Relaxed structures: LuB6

In LuB6, a fraction x of the Lu atoms was replaced by La. Every composition used one cell of 14 atoms with 2 of these sites, and the atoms and the lattice relaxed.

LaLuB12 (Fm-3m), unstable to distortion according to a learned potential, relaxed in PBEsol (GPAW):
{"group": "Fm-3m", "cell": {"a": 8.192}, "sites": [["B", "48g", 0.0995, 0.25, 0.25], ["La", "4a", 0, 0, 0], ["Lu", "4b", 0, 0, 0.5]]}
